RuZnGaAl (F-43m)

This crystal was derived from RuPdGaAl (F-43m) by replacing Pd by Zn.

The geometry is from r2SCAN (our DFT code, 500 eV cutoff) under symmetry constraints. Values from the hybrid HSE06 (our DFT code) follow a separate relaxation.

Computing times, on virtual CPUs of a shared AMD EPYC server
Method | k-points | One run
r2SCAN (our DFT code) | 11×11×11 | 24 s on 1 CPU
OFR2 (VASP) | 11×11×11 | not given
r2SCAN+D3(BJ)-ATM (our DFT code) | 11×11×11 | 13 s on 1 CPU
HSE03 (our DFT code) | 9×9×9 | 28 s on 4 CPUs
HSE06 (our DFT code) | 9×9×9 | 22 s on 4 CPUs
PBEsol+DMFT (w2dynamics) | 18×18×18 | not given
One run is the wall time to compute the 4-atom cell from scratch, at fixed geometry with those k-points, plus any analysis of its bands, orbitals and charges, which differs between methods. DMFT's k-points and times are for primitive cells, which can have fewer atoms, and one run covers its bands and all the iterations of its loop.

A machine-learned potential finds that this structure, once disturbed, distorts and gains at least 187 meV per atom. The plasma energy is the unscreened one, from the bands' slopes on the Fermi surface, which was sampled on a fine grid of its own, and not on the k-mesh. It is not the plasmon's energy, which is shifted by transitions between bands. Among metals that have been measured, Drude fits to optical data mostly come within 10% of such values for simple and noble metals. They are up to about 40% lower for transition metals and their compounds, and lower still for strongly correlated ones. The product ρλ of resistivity and mean free path follows from the Fermi surface alone, which was sampled on a fine grid of its own, and not on the k-mesh. It assumes one mean free path λ for all electrons, and gives neither ρ nor λ by itself. The smaller it is, the less resistivity a thin film's or wire's surfaces add. As a guide to real films it is rough: among metals that have been measured, fits to resistivity against thickness match it for some, and are larger for most, at times tenfold. HSE06 tends to make a metal's bands too wide and its moments too large, so a GGA is often nearer to measurement.

data_RuZnGaAl
_symmetry_space_group_name_H-M 'F-43m'
_symmetry_Int_Tables_number 216
_cell_length_a 6.055
_cell_length_b 6.055
_cell_length_c 6.055
_cell_angle_alpha 90
_cell_angle_beta 90
_cell_angle_gamma 90
loop_
_atom_site_label
_atom_site_fract_x
_atom_site_fract_y
_atom_site_fract_z
Al1 0.25 0.25 0.75
Ga1 0.25 0.25 0.25
Ru1 0 0 0
Zn1 0 0 0.5

Property | r2SCAN | HSE06
Formation energy (eV/atom) | −0.122 | −0.170
Volume per atom (Å³) | 13.88 | 13.93
Drude plasma energy (mean over directions), in eV | 6.17 | n/a
Resistivity times mean free path, ρλ (mean over directions), in 10⁻¹⁶ Ω m² | 8.79 | n/a

It has no band gap in r2SCAN. It has none in HSE03 or HSE06 either. Dynamical mean-field theory (PBEsol+DMFT in w2dynamics; U = 4.7 eV and J = 0.62 eV on Ru d) describes the paramagnet at 600 K. Such results depend on U and J. The paramagnet is a Fermi liquid. It has a mass enhancement of 1.1 and no large unscreened d moment.

At 0 K, PBEsol in our DFT code finds it unstable against strain.